Relaxed structures: Rb2AgInCl6

Biaxial strain was applied to Rb2AgInCl6 in the (001) plane. Positive strain is tensile. The atoms and the rest of the lattice relaxed, so that the only stress is the imposed one.

Rb2AgInCl6 (Fm-3m), -0.5% biaxial strain in the (001) plane, relaxed in r2SCAN (VASP):
{"group": "I4/mmm", "cell": {"a": 7.322, "c": 10.448}, "sites": [["Ag", "2b", 0, 0, 0.5], ["Cl", "4e", 0, 0, 0.2419], ["Cl", "8h", 0.2433, 0.2433, 0], ["In", "2a", 0, 0, 0], ["Rb", "4d", 0, 0.5, 0.25]]}

Rb2AgInCl6 (Fm-3m), -0.5% biaxial strain in the (001) plane, relaxed in PBEsol (VASP):
{"group": "I4/mmm", "cell": {"a": 7.25, "c": 10.347}, "sites": [["Ag", "2b", 0, 0, 0.5], ["Cl", "4e", 0, 0, 0.2438], ["Cl", "8h", 0.2453, 0.2453, 0], ["In", "2a", 0, 0, 0], ["Rb", "4d", 0, 0.5, 0.25]]}

Rb2AgInCl6 (Fm-3m), -1% biaxial strain in the (001) plane, relaxed in r2SCAN (VASP):
{"group": "I4/mmm", "cell": {"a": 7.285, "c": 10.491}, "sites": [["Ag", "2b", 0, 0, 0.5], ["Cl", "4e", 0, 0, 0.2412], ["Cl", "8h", 0.2439, 0.2439, 0], ["In", "2a", 0, 0, 0], ["Rb", "4d", 0, 0.5, 0.25]]}

Rb2AgInCl6 (Fm-3m), -1% biaxial strain in the (001) plane, relaxed in PBEsol (VASP):
{"group": "I4/mmm", "cell": {"a": 7.213, "c": 10.392}, "sites": [["Ag", "2b", 0, 0, 0.5], ["Cl", "4e", 0, 0, 0.2429], ["Cl", "8h", 0.2459, 0.2459, 0], ["In", "2a", 0, 0, 0], ["Rb", "4d", 0, 0.5, 0.25]]}

Rb2AgInCl6 (Fm-3m), -1.5% biaxial strain in the (001) plane, relaxed in r2SCAN (VASP):
{"group": "I4/mmm", "cell": {"a": 7.249, "c": 10.534}, "sites": [["Ag", "2b", 0, 0, 0.5], ["Cl", "4e", 0, 0, 0.2405], ["Cl", "8h", 0.2445, 0.2445, 0], ["In", "2a", 0, 0, 0], ["Rb", "4d", 0, 0.5, 0.25]]}

Rb2AgInCl6 (Fm-3m), -1.5% biaxial strain in the (001) plane, relaxed in PBEsol (VASP):
{"group": "I4/mmm", "cell": {"a": 7.177, "c": 10.437}, "sites": [["Ag", "2b", 0, 0, 0.5], ["Cl", "4e", 0, 0, 0.2422], ["Cl", "8h", 0.2465, 0.2465, 0], ["In", "2a", 0, 0, 0], ["Rb", "4d", 0, 0.5, 0.25]]}

Rb2AgInCl6 (Fm-3m), -1.5% biaxial strain in the (001) plane, other dimensions held, relaxed in r2SCAN (VASP):
{"group": "I4/mmm", "cell": {"a": 7.249, "c": 10.407}, "sites": [["Ag", "2b", 0, 0, 0.5], ["Cl", "4e", 0, 0, 0.2422], ["Cl", "8h", 0.2443, 0.2443, 0], ["In", "2a", 0, 0, 0], ["Rb", "4d", 0, 0.5, 0.25]]}

Rb2AgInCl6 (Fm-3m), -1.5% biaxial strain in the (001) plane, other dimensions held, relaxed in PBEsol (VASP):
{"group": "I4/mmm", "cell": {"a": 7.177, "c": 10.304}, "sites": [["Ag", "2b", 0, 0, 0.5], ["Cl", "4e", 0, 0, 0.244], ["Cl", "8h", 0.2462, 0.2462, 0], ["In", "2a", 0, 0, 0], ["Rb", "4d", 0, 0.5, 0.25]]}
